Relaxed structures: InAl2NAs2

In InAl2NAs2, a fraction x of the Al atoms was replaced by Ga. Every composition used one cell of 12 atoms with 4 of these sites, and the atoms and the lattice relaxed.

InAl2NAs2 (P1), relaxed in PBEsol (VASP):
12
Lattice="-2.2119 3.7261 4.8386 2.2118 3.7254 -4.8382 -6.3468 1.863 -0.1234" pbc="T T T"
Al 2 3.725 -4.533
In -3.639 3.725 -1.999
As -1.025 3.726 -2.01
As -4.158 1.862 -0.299
As -4.158 5.588 -0.299
Al -0.212 3.726 0.305
N -0.635 1.863 1.048
N -0.635 5.589 1.048
Al -2.471 1.863 1.499
Al -2.471 5.589 1.499
In -5.851 3.726 2.839
As -3.237 3.726 2.829

InAlGaNAs2 (P1), relaxed in PBEsol (VASP):
12
Lattice="-2.2274 3.7895 4.8649 2.2279 3.7895 -4.8648 -6.3497 1.8944 -0.1049" pbc="T T T"
Ga 2.043 3.791 -4.617
In -3.659 3.788 -1.983
As -1.042 3.79 -2.04
As -4.134 1.893 -0.293
As -4.134 5.682 -0.293
Ga -0.184 3.791 0.248
N -0.649 1.895 1.108
N -0.649 5.685 1.108
Al -2.473 1.896 1.534
Al -2.473 5.685 1.534
As -3.27 3.79 2.825
In -5.887 3.788 2.882

InGa2NAs2 (P1), relaxed in PBEsol (VASP):
12
Lattice="-2.252 3.7841 4.8804 2.2524 3.7843 -4.8803 -6.3772 1.8918 -0.0858" pbc="T T T"
Ga 2.075 3.785 -4.625
In -3.664 3.783 -1.976
As -1.043 3.785 -2.034
As -4.153 1.891 -0.289
As -4.153 5.675 -0.289
Ga -0.177 3.785 0.255
N -0.631 1.893 1.1
N -0.631 5.677 1.1
Ga -2.521 1.893 1.552
Ga -2.521 5.677 1.552
As -3.295 3.785 2.846
In -5.917 3.783 2.904
